Relaxed structures: V4Mo5

In V4Mo5, a fraction x of the Mo atoms was replaced by Cr. Every composition used one cell of 9 atoms with 5 of these sites, and the atoms and the lattice relaxed.

V4Mo5 (C2/m), relaxed in PBEsol (VASP):
{"group": "C2/m", "cell": {"a": 9.22, "b": 4.292, "c": 7.934, "beta": 125.39}, "sites": [["Mo", "2a", 0, 0, 0], ["Mo", "4i", 0.1661, 0.5, 0.5551], ["Mo", "4i", 0.167, 0.5, 0.8889], ["V", "4i", 0.0037, 0, 0.3357], ["V", "4i", 0.1656, 0.5, 0.2235]]}

V4Mo5 (C2/m), relaxed in vdW-DF2 (VASP):
{"group": "C2/m", "cell": {"a": 9.509, "b": 4.416, "c": 8.173, "beta": 125.42}, "sites": [["Mo", "2a", 0, 0, 0], ["Mo", "4i", 0.1663, 0.5, 0.555], ["Mo", "4i", 0.1666, 0.5, 0.8888], ["V", "4i", 0.0036, 0, 0.336], ["V", "4i", 0.1657, 0.5, 0.2235]]}

V4CrMo4 (C2/m), relaxed in PBEsol (VASP):
{"group": "C2/m", "cell": {"a": 9.101, "b": 4.25, "c": 7.859, "beta": 125.35}, "sites": [["Cr", "2a", 0, 0, 0], ["Mo", "4i", 0.11, 0, 0.4424], ["Mo", "4i", 0.2229, 0, 0.8912], ["V", "4i", 0.0557, 0.5, 0.2184], ["V", "4i", 0.1719, 0.5, 0.6677]]}

V4CrMo4 (C2/m), relaxed in vdW-DF2 (VASP):
{"group": "C2/m", "cell": {"a": 9.386, "b": 4.372, "c": 8.098, "beta": 125.37}, "sites": [["Cr", "2a", 0, 0, 0], ["Mo", "4i", 0.1105, 0, 0.4427], ["Mo", "4i", 0.2228, 0, 0.891], ["V", "4i", 0.0555, 0.5, 0.2178], ["V", "4i", 0.172, 0.5, 0.6677]]}

V4Cr3Mo2 (Cm), relaxed in PBEsol (VASP):
{"group": "Cm", "cell": {"a": 8.916, "b": 4.147, "c": 7.655, "beta": 125.38}, "sites": [["Cr", "2a", 0.0004, 0, 0.9998], ["Cr", "2a", 0.1656, 0.5, 0.5555], ["Cr", "2a", 0.3325, 0, 0.1106], ["Mo", "2a", 0.1738, 0.5, 0.8938], ["Mo", "2a", 0.335, 0, 0.4412], ["V", "2a", 0.0044, 0, 0.3325], ["V", "2a", 0.1593, 0.5, 0.2193], ["V", "2a", 0.3338, 0, 0.7797], ["V", "2a", 0.4952, 0.5, 0.6677]]}

V4Cr3Mo2 (Cm), relaxed in vdW-DF2 (VASP):
{"group": "Cm", "cell": {"a": 9.188, "b": 4.263, "c": 7.883, "beta": 125.43}, "sites": [["Cr", "2a", 0.0008, 0, 0.9998], ["Cr", "2a", 0.1661, 0.5, 0.5552], ["Cr", "2a", 0.3328, 0, 0.1107], ["Mo", "2a", 0.1744, 0.5, 0.894], ["Mo", "2a", 0.3354, 0, 0.4411], ["V", "2a", 0.0044, 0, 0.3327], ["V", "2a", 0.1581, 0.5, 0.2189], ["V", "2a", 0.3334, 0, 0.7798], ["V", "2a", 0.4946, 0.5, 0.6678]]}

V4Cr4Mo (Cm), relaxed in PBEsol (VASP):
{"group": "Cm", "cell": {"a": 8.821, "b": 4.086, "c": 7.562, "beta": 125.5}, "sites": [["Cr", "2a", 0.0021, 0, 0.0031], ["Cr", "2a", 0.164, 0.5, 0.5522], ["Cr", "2a", 0.3314, 0, 0.1156], ["Cr", "2a", 0.3354, 0, 0.4405], ["Mo", "2a", 0.1721, 0.5, 0.8911], ["V", "2a", 0.0065, 0, 0.3358], ["V", "2a", 0.163, 0.5, 0.2252], ["V", "2a", 0.3343, 0, 0.7755], ["V", "2a", 0.4913, 0.5, 0.661]]}

V4Cr4Mo (Cm), relaxed in vdW-DF2 (VASP):
{"group": "Cm", "cell": {"a": 9.087, "b": 4.198, "c": 7.788, "beta": 125.56}, "sites": [["Cr", "2a", 0.0026, 0, 0.003], ["Cr", "2a", 0.164, 0.5, 0.5521], ["Cr", "2a", 0.3315, 0, 0.1161], ["Cr", "2a", 0.3356, 0, 0.4405], ["Mo", "2a", 0.1728, 0.5, 0.8915], ["V", "2a", 0.007, 0, 0.3358], ["V", "2a", 0.1625, 0.5, 0.2255], ["V", "2a", 0.334, 0, 0.7754], ["V", "2a", 0.49, 0.5, 0.66]]}

V4Cr5 (C2/m), relaxed in PBEsol (VASP):
{"group": "C2/m", "cell": {"a": 8.714, "b": 4.028, "c": 7.447, "beta": 125.48}, "sites": [["Cr", "2a", 0, 0, 0], ["Cr", "4i", 0.163, 0.5, 0.5566], ["Cr", "4i", 0.1724, 0.5, 0.891], ["V", "4i", 0.0047, 0, 0.3323], ["V", "4i", 0.1643, 0.5, 0.2209]]}

V4Cr5 (C2/m), relaxed in vdW-DF2 (VASP):
{"group": "C2/m", "cell": {"a": 8.973, "b": 4.135, "c": 7.667, "beta": 125.56}, "sites": [["Cr", "2a", 0, 0, 0], ["Cr", "4i", 0.1628, 0.5, 0.5567], ["Cr", "4i", 0.1729, 0.5, 0.8914], ["V", "4i", 0.0053, 0, 0.3325], ["V", "4i", 0.164, 0.5, 0.221]]}
